Relaxed structures: LuCu2In

Films of LuCu2In with (110) faces were cut to different thicknesses. Each has the bulk's composition, and bare surfaces. The in-plane lattice was held at the bulk's, and all atoms relaxed.

The (110) surface of LuCu2In (Fm-3m), 4.6 Å film, relaxed in PBEsol (GPAW):
8
Lattice="6.4508 0 0 0 4.5614 0 0 0 15.2787" pbc="T T F"
Lu 0 2.281 6.287
Cu 1.792 0 6.634
Cu 4.659 0 6.634
In 3.225 2.281 6.569
Cu 1.434 2.281 8.644
Cu 5.017 2.281 8.644
In 0 0 8.71
Lu 3.225 0 8.992

The (110) surface of LuCu2In (Fm-3m), 6.8 Å film, relaxed in PBEsol (GPAW):
12
Lattice="6.4508 0 0 0 4.5614 0 0 0 17.5574" pbc="T T F"
Lu 0 2.281 6.416
Cu 1.712 0 6.498
Cu 4.739 0 6.498
In 3.225 2.281 6.542
In 0 0 8.779
Lu 3.225 0 8.779
Cu 1.48 2.281 8.779
Cu 4.971 2.281 8.779
In 3.225 2.281 11.015
Cu 1.712 0 11.059
Cu 4.739 0 11.059
Lu 0 2.281 11.141

The (110) surface of LuCu2In (Fm-3m), 9.1 Å film, relaxed in PBEsol (GPAW):
16
Lattice="6.4508 0 0 0 4.5614 0 0 0 19.8362" pbc="T T F"
Lu 0 2.281 6.319
In 3.225 2.281 6.407
Cu 1.744 0 6.6
Cu 4.707 0 6.6
Cu 1.573 2.281 8.607
Cu 4.877 2.281 8.607
In 0 0 8.764
Lu 3.225 0 8.911
Lu 0 2.281 10.926
In 3.225 2.281 11.072
Cu 1.652 0 11.229
Cu 4.799 0 11.229
Cu 1.481 2.281 13.236
Cu 4.97 2.281 13.236
In 0 0 13.429
Lu 3.225 0 13.517
